Relaxed structures: AlCu

One point defect at a time was put into AlCu: Al vacancy; C interstitial. The perfect cell has 32 atoms. Its lattice was held, and the atoms relaxed.

A neutral Al vacancy in AlCu (R-3m), 32-atom cell, relaxed in PBE (GPAW):
{"group": "R-3m", "cell": {"a": 11.158, "c": 12.37}, "sites": [["Al", "9e", 0, 0.5, 0], ["Al", "18f", 0, 0.245, 0], ["Al", "18h", 0.0832, 0.1664, 0.6662], ["Cu", "3b", 0, 0, 0.5], ["Cu", "9d", 0, 0.5, 0.5], ["Cu", "18g", 0, 0.2504, 0.5], ["Cu", "18h", 0.0837, 0.1675, 0.1684]]}

A neutral C interstitial in AlCu (R-3m), 32-atom cell, relaxed in PBE (GPAW):
{"group": "R3m", "cell": {"a": 11.158, "c": 12.37}, "sites": [["Al", "3a", 0, 0, 0.9993], ["Al", "9b", 0.0829, 0.1657, 0.6662], ["Al", "9b", 0.1705, 0.341, 0.3351], ["Al", "9b", 0.1783, 0.0892, 0.337], ["Al", "18c", 0.0837, 0.4154, 0.6655], ["C", "3a", 0, 0, 0.2553], ["Cu", "3a", 0, 0, 0.5055], ["Cu", "9b", 0.0112, 0.5056, 0.4993], ["Cu", "9b", 0.0894, 0.1789, 0.1627], ["Cu", "9b", 0.1632, 0.0816, 0.8335], ["Cu", "18c", 0.0025, 0.2513, 0.4993]]}
